Relaxed structures: Ba2GeBi2

In Ba2GeBi2, one Ba atom in 12 (10-fold site) was replaced by Ca, Rb or Sr. All runs used one cell of 30 atoms, in which the atoms and the lattice relaxed.

Ba2GeBi2 (C2/m), relaxed in PBEsol:
{"group": "C2/m", "cell": {"a": 12.816, "b": 4.578, "c": 13.155, "beta": 112.03}, "sites": [["Ba", "4i", 0.08, 0, 0.4072], ["Ba", "4i", 0.1882, 0.5, 0.1503], ["Bi", "4i", 0.0645, 0, 0.9058], ["Bi", "4i", 0.1681, 0.5, 0.6383], ["Ge", "4i", 0.0406, 0.5, 0.7696]]}

Ba2GeBi2 (C2/m), relaxed in r2SCAN+D3(BJ)-ATM:
{"group": "C2/m", "cell": {"a": 12.996, "b": 4.598, "c": 13.287, "beta": 111.65}, "sites": [["Ba", "4i", 0.0798, 0, 0.4071], ["Ba", "4i", 0.1862, 0.5, 0.1505], ["Bi", "4i", 0.0667, 0, 0.9034], ["Bi", "4i", 0.1697, 0.5, 0.6389], ["Ge", "4i", 0.0429, 0.5, 0.7687]]}

Ba2GeBi2 (C2/m), relaxed in HSE06:
{"group": "C2/m", "cell": {"a": 13.059, "b": 4.603, "c": 13.334, "beta": 111.39}, "sites": [["Ba", "4i", 0.0806, 0, 0.4071], ["Ba", "4i", 0.1894, 0.5, 0.1531], ["Bi", "4i", 0.0641, 0, 0.9014], ["Bi", "4i", 0.1681, 0.5, 0.6385], ["Ge", "4i", 0.0405, 0.5, 0.7665]]}

Ca substituting for Ba (10-fold site) in Ba2GeBi2 (C2/m), 1 in 12, relaxed in r2SCAN:
30
Lattice="6.4748 6.887 0.0817 -6.4748 6.887 -0.0817 -5.1323 0 12.4248" pbc="T T T"
Bi -1.423 4.625 1.197
Bi -1.423 9.149 1.197
Bi 5.115 6.887 1.281
Ba -4.882 4.582 1.856
Ba 1.609 6.887 1.893
Ba -4.882 9.192 1.856
Ge -1.748 2.303 2.866
Ge -1.746 6.887 2.909
Ge -1.748 11.471 2.866
Bi 2.424 4.602 4.543
Bi -4.049 6.887 4.493
Bi 2.424 9.172 4.543
Ba -7.541 6.887 4.984
Ba -1.06 4.584 5.086
Ba -1.06 9.19 5.086
Ba -4.062 4.556 7.367
Ba -4.062 9.218 7.367
Ba 2.391 6.887 7.454
Bi -7.552 4.607 7.894
Bi -7.552 9.167 7.894
Bi -1.093 6.887 8.039
Ge -3.462 6.887 9.54
Ge -3.402 2.27 9.591
Ge -3.402 11.504 9.591
Ca -6.67 6.887 10.036
Ba -0.326 4.547 10.652
Ba -0.326 9.227 10.652
Bi -3.854 4.62 11.224
Bi -9.769 6.887 11.192
Bi -3.854 9.154 11.224

Ca substituting for Ba (10-fold site) in Ba2GeBi2 (C2/m), 1 in 12, relaxed in PBEsol:
30
Lattice="6.3549 6.8218 0.0494 -6.3549 6.8218 -0.0494 -5.096 0 12.1704" pbc="T T T"
Bi -1.358 4.605 1.118
Bi -1.358 9.039 1.118
Bi 5.07 6.822 1.176
Ba -4.771 4.532 1.81
Ba 1.603 6.822 1.832
Ba -4.771 9.112 1.81
Ge -1.703 2.289 2.772
Ge -1.69 6.822 2.849
Ge -1.703 11.355 2.772
Bi 2.372 4.557 4.435
Bi -3.991 6.822 4.407
Bi 2.372 9.087 4.435
Ba -7.423 6.822 4.901
Ba -1.061 4.531 4.989
Ba -1.061 9.112 4.989
Ba -4.024 4.522 7.212
Ba -4.024 9.122 7.212
Ba 2.316 6.822 7.265
Bi -7.447 4.588 7.772
Bi -1.116 6.822 7.836
Bi -7.447 9.056 7.772
Ge -3.414 2.263 9.401
Ge -3.465 6.822 9.352
Ge -3.414 11.38 9.401
Ca -6.645 6.822 9.994
Ba -0.376 4.52 10.418
Ba -0.376 9.123 10.418
Bi -3.854 4.582 11.035
Bi -9.825 6.822 11.021
Bi -3.854 9.062 11.035

Ca substituting for Ba (10-fold site) in Ba2GeBi2 (C2/m), 1 in 12, relaxed in r2SCAN+D3(BJ)-ATM:
30
Lattice="6.4485 6.8632 0.0426 -6.4485 6.8632 -0.0426 -5.1845 0 12.2702" pbc="T T T"
Bi -1.54 4.644 1.123
Bi -1.54 9.082 1.123
Bi 5.01 6.863 1.179
Ba 1.522 6.863 1.823
Ba -4.97 4.578 1.864
Ba -4.97 9.149 1.864
Ge -1.815 2.305 2.797
Ge -1.815 11.421 2.797
Ge -1.808 6.863 2.865
Bi 2.35 4.597 4.439
Bi 2.35 9.129 4.439
Bi -4.086 6.863 4.482
Ba -1.121 4.571 5.018
Ba -7.573 6.863 4.951
Ba -1.121 9.156 5.018
Ba -4.093 4.494 7.285
Ba 2.376 6.863 7.329
Ba -4.093 9.232 7.285
Bi -7.594 4.581 7.811
Bi -7.594 9.146 7.811
Bi -1.064 6.863 7.935
Ge -3.412 6.863 9.396
Ge -3.417 2.213 9.57
Ge -3.417 11.513 9.57
Ca -6.497 6.863 9.807
Ba -0.382 4.503 10.514
Ba -0.382 9.224 10.514
Bi -3.881 4.61 11.093
Bi -3.881 9.116 11.093
Bi -9.312 6.863 11.258

Ca substituting for Ba (10-fold site) in Ba2GeBi2 (C2/m), 1 in 12, relaxed in HSE06 (doubtful: the result may have an error that comes from the set-up or the analysis):
30
Lattice="6.4938 6.8289 0.052 -6.4938 6.8289 -0.052 -5.2038 0 12.3767" pbc="T T T"
Bi -1.561 4.596 1.162
Bi 5.023 6.829 1.219
Bi -1.561 9.062 1.162
Ba -4.999 4.558 1.903
Ba 1.528 6.829 1.869
Ba -4.999 9.099 1.903
Ge -1.818 2.292 2.861
Ge -1.829 6.829 2.909
Ge -1.818 11.366 2.861
Bi 2.377 4.575 4.482
Bi -4.116 6.829 4.519
Bi 2.377 9.083 4.482
Ba -7.627 6.829 4.986
Ba -1.121 4.552 5.055
Ba -1.121 9.106 5.055
Ba -4.12 4.466 7.352
Ba 2.404 6.829 7.403
Ba -4.12 9.192 7.352
Bi -1.168 2.29 7.913
Bi -1.168 11.368 7.913
Bi -1.051 6.829 8
Ge -3.408 6.829 9.436
Ge -3.431 2.191 9.642
Ge -3.431 11.467 9.642
Ca -6.51 6.829 9.819
Ba -0.387 4.465 10.588
Ba -0.387 9.193 10.588
Bi -3.878 4.588 11.164
Bi -3.878 9.07 11.164
Bi -9.271 6.829 11.352

Rb substituting for Ba (10-fold site) in Ba2GeBi2 (C2/m), 1 in 12, relaxed in r2SCAN:
30
Lattice="6.5956 6.7614 0.1539 -6.5956 6.7614 -0.1539 -5.0967 0 12.5789" pbc="T T T"
Bi -1.382 4.479 1.244
Bi -1.382 9.044 1.244
Bi 5.215 6.761 1.373
Ba -4.898 4.51 1.781
Ba -4.898 9.013 1.781
Ba 1.697 6.761 1.935
Ge -1.731 2.248 2.949
Ge -1.725 6.761 2.926
Ge -1.731 11.275 2.949
Bi -4.083 6.761 4.471
Bi 2.495 4.504 4.626
Bi 2.495 9.019 4.626
Ba -7.613 6.761 4.981
Ba -1.023 4.511 5.136
Ba -1.023 9.012 5.136
Ba -4.106 4.521 7.448
Ba -4.106 9.002 7.448
Ba 2.531 6.761 7.592
Bi -1.042 2.268 8.051
Bi -0.989 6.761 8.093
Bi -1.042 11.255 8.051
Ge -3.359 2.257 9.648
Ge -3.359 11.266 9.648
Ge -3.338 6.761 9.661
Ba -0.172 4.462 10.755
Rb -6.795 6.761 10.759
Ba -0.172 9.061 10.755
Bi -10.4 6.761 11.2
Bi -3.662 4.484 11.361
Bi -3.662 9.038 11.361

Rb substituting for Ba (10-fold site) in Ba2GeBi2 (C2/m), 1 in 12, relaxed in PBEsol:
30
Lattice="6.445 6.8312 0.112 -6.445 6.8312 -0.112 -5.0509 0 12.1869" pbc="T T T"
Bi -1.277 4.529 1.177
Bi -1.277 9.133 1.177
Bi 5.171 6.831 1.261
Ba -4.757 4.557 1.747
Ba -4.757 9.105 1.747
Ba 1.692 6.831 1.853
Ge -1.667 2.277 2.831
Ge -1.669 6.831 2.811
Ge -1.667 11.385 2.831
Bi -3.98 6.831 4.361
Bi 2.457 4.548 4.475
Bi 2.457 9.115 4.475
Ba -7.456 6.831 4.861
Ba -1.006 4.563 4.984
Ba -1.006 9.099 4.984
Ba -4.079 4.574 7.21
Ba -4.079 9.088 7.21
Ba 2.42 6.831 7.312
Bi -1.111 2.301 7.77
Bi -1.032 6.831 7.815
Bi -1.111 11.361 7.77
Ge -3.37 2.283 9.373
Ge -3.329 6.831 9.387
Ge -3.37 11.38 9.373
Ba -0.278 4.52 10.415
Rb -6.748 6.831 10.417
Ba -0.278 9.143 10.415
Bi -10.299 6.831 10.919
Bi -3.734 4.531 11.035
Bi -3.734 9.132 11.035

Rb substituting for Ba (10-fold site) in Ba2GeBi2 (C2/m), 1 in 12, relaxed in r2SCAN+D3(BJ)-ATM:
30
Lattice="6.5559 6.7196 0.1411 -6.5559 6.7196 -0.1411 -5.0885 0 12.501" pbc="T T T"
Bi -1.384 4.452 1.22
Bi -1.384 8.987 1.22
Bi 5.172 6.72 1.335
Ba -4.881 4.483 1.767
Ba -4.881 8.956 1.767
Ba 1.673 6.72 1.903
Ge -1.73 2.234 2.923
Ge -1.729 6.72 2.9
Ge -1.73 11.206 2.923
Bi -4.072 6.72 4.448
Bi 2.468 4.477 4.589
Bi 2.468 8.962 4.589
Ba -7.578 6.72 4.964
Ba -1.025 4.484 5.104
Ba -1.025 8.956 5.104
Ba -4.091 4.493 7.399
Ba -4.091 8.947 7.399
Ba 2.501 6.72 7.53
Bi -7.596 4.47 7.86
Bi -7.596 8.97 7.86
Bi -0.994 6.72 8.041
Ge -3.353 2.242 9.595
Ge -3.336 6.72 9.611
Ge -3.353 11.198 9.595
Ba -0.183 4.434 10.697
Rb -6.762 6.72 10.7
Ba -0.183 9.005 10.697
Bi -10.342 6.72 11.16
Bi -3.656 4.456 11.309
Bi -3.656 8.983 11.309

Rb substituting for Ba (10-fold site) in Ba2GeBi2 (C2/m), 1 in 12, relaxed in HSE06:
30
Lattice="6.5821 6.7368 0.1627 -6.5821 6.7368 -0.1627 -5.0694 0 12.5775" pbc="T T T"
Bi -1.358 4.463 1.249
Bi -1.358 9.01 1.249
Bi 5.215 6.737 1.386
Ba -4.866 4.492 1.808
Ba -4.866 8.981 1.808
Ba 1.715 6.737 1.98
Ge -1.702 6.737 2.931
Ge -1.71 2.24 2.954
Ge -1.71 11.233 2.954
Bi -4.045 6.737 4.469
Bi 2.517 4.486 4.639
Bi 2.517 8.988 4.639
Ba -7.583 6.737 4.971
Ba -1.005 4.495 5.136
Ba -1.005 8.978 5.136
Ba -4.095 4.507 7.439
Ba -4.095 8.967 7.439
Ba 2.518 6.737 7.589
Bi -1.048 2.257 8.045
Bi -1.048 11.216 8.045
Bi -0.999 6.737 8.093
Ge -3.356 2.248 9.635
Ge -3.356 11.226 9.635
Ge -3.336 6.737 9.657
Ba -0.175 4.443 10.734
Rb -6.787 6.737 10.742
Ba -0.175 9.031 10.734
Bi -10.38 6.737 11.182
Bi -3.651 4.464 11.355
Bi -3.651 9.01 11.355

Sr substituting for Ba (10-fold site) in Ba2GeBi2 (C2/m), 1 in 12, relaxed in r2SCAN:
30
Lattice="6.513 6.9151 0.1039 -6.513 6.9151 -0.1039 -5.1202 0 12.3491" pbc="T T T"
Bi -1.372 4.646 1.176
Bi -1.372 9.184 1.176
Bi 5.16 6.915 1.288
Ba -4.859 4.606 1.803
Ba -4.859 9.224 1.803
Ba 1.655 6.915 1.901
Ge -1.74 2.314 2.835
Ge -1.74 11.516 2.835
Ge -1.737 6.915 2.881
Bi -4.058 6.915 4.435
Bi 2.469 4.61 4.529
Bi 2.469 9.22 4.529
Ba -7.56 6.915 4.927
Ba -1.039 4.601 5.049
Ba -1.039 9.229 5.049
Ba -4.072 4.602 7.317
Ba -4.072 9.228 7.317
Ba 2.43 6.915 7.418
Bi -7.567 4.631 7.841
Bi -7.567 9.199 7.841
Bi -1.076 6.915 7.948
Ge -3.384 2.299 9.507
Ge -3.416 6.915 9.498
Ge -3.384 11.531 9.507
Sr -6.77 6.915 10.296
Ba -0.277 4.597 10.568
Ba -0.277 9.233 10.568
Bi -10.162 6.915 11.068
Bi -3.794 4.625 11.164
Bi -3.794 9.206 11.164

Sr substituting for Ba (10-fold site) in Ba2GeBi2 (C2/m), 1 in 12, relaxed in PBEsol:
30
Lattice="6.3839 6.845 0.0647 -6.3839 6.845 -0.0647 -5.0897 0 12.1384" pbc="T T T"
Bi -1.322 4.6 1.119
Bi -1.322 9.09 1.119
Bi 5.084 6.845 1.191
Ba -4.761 4.556 1.781
Ba 1.627 6.845 1.842
Ba -4.761 9.134 1.781
Ge -1.699 2.292 2.77
Ge -1.69 6.845 2.822
Ge -1.699 11.398 2.77
Bi 2.399 4.565 4.433
Bi -3.996 6.845 4.376
Bi 2.399 9.124 4.433
Ba -7.44 6.845 4.878
Ba -1.05 4.553 4.965
Ba -1.05 9.137 4.965
Ba -4.031 4.554 7.19
Ba -4.031 9.136 7.19
Ba 2.346 6.845 7.254
Bi -7.47 4.587 7.728
Bi -7.47 9.103 7.728
Bi -1.101 6.845 7.788
Ge -3.424 6.845 9.339
Ge -3.399 2.279 9.36
Ge -3.399 11.411 9.36
Sr -6.711 6.845 10.175
Ba -0.344 4.552 10.373
Ba -0.344 9.138 10.373
Bi -3.808 4.582 11.008
Bi -10.073 6.845 10.955
Bi -3.808 9.108 11.008

Sr substituting for Ba (10-fold site) in Ba2GeBi2 (C2/m), 1 in 12, relaxed in r2SCAN+D3(BJ)-ATM:
30
Lattice="6.47 6.8754 0.0907 -6.47 6.8754 -0.0907 -5.1103 0 12.2747" pbc="T T T"
Bi -1.373 4.623 1.155
Bi -1.373 9.128 1.155
Bi 5.116 6.875 1.256
Ba -4.842 4.579 1.788
Ba -4.842 9.172 1.788
Ba 1.629 6.875 1.874
Ge -1.739 2.303 2.81
Ge -1.739 11.448 2.81
Ge -1.737 6.875 2.86
Bi -4.05 6.875 4.411
Bi 2.435 4.584 4.491
Bi 2.435 9.166 4.491
Ba -7.525 6.875 4.912
Ba -1.046 4.574 5.024
Ba -1.046 9.176 5.024
Ba -4.056 4.574 7.267
Ba -4.056 9.177 7.267
Ba 2.405 6.875 7.357
Bi -7.522 4.606 7.807
Bi -7.522 9.144 7.807
Bi -1.074 6.875 7.898
Ge -3.411 6.875 9.441
Ge -3.375 2.286 9.455
Ge -3.375 11.464 9.455
Sr -6.732 6.875 10.261
Ba -0.283 4.571 10.508
Ba -0.283 9.179 10.508
Bi -10.108 6.875 11.027
Bi -3.782 4.6 11.107
Bi -3.782 9.151 11.107

Sr substituting for Ba (10-fold site) in Ba2GeBi2 (C2/m), 1 in 12, relaxed in HSE06:
30
Lattice="6.5014 6.8776 0.1103 -6.5014 6.8776 -0.1103 -5.099 0 12.35" pbc="T T T"
Bi -1.35 4.614 1.194
Bi -1.35 9.141 1.194
Bi 5.173 6.878 1.309
Ba -4.83 4.581 1.823
Ba -4.83 9.174 1.823
Ba 1.674 6.878 1.927
Ge -1.714 2.301 2.863
Ge -1.709 6.878 2.904
Ge -1.714 11.454 2.863
Bi -4.033 6.878 4.433
Bi 2.481 4.586 4.535
Bi 2.481 9.169 4.535
Ba -7.533 6.878 4.933
Ba -1.023 4.577 5.061
Ba -1.023 9.178 5.061
Ba -4.067 4.579 7.306
Ba -4.067 9.176 7.306
Ba 2.429 6.878 7.413
Bi -7.56 4.601 7.833
Bi -7.56 9.155 7.833
Bi -1.072 6.878 7.944
Ge -3.389 2.288 9.483
Ge -3.408 6.878 9.473
Ge -3.389 11.467 9.483
Sr -6.772 6.878 10.272
Ba -0.287 4.574 10.549
Ba -0.287 9.181 10.549
Bi -10.166 6.878 11.048
Bi -3.796 4.598 11.15
Bi -3.796 9.157 11.15
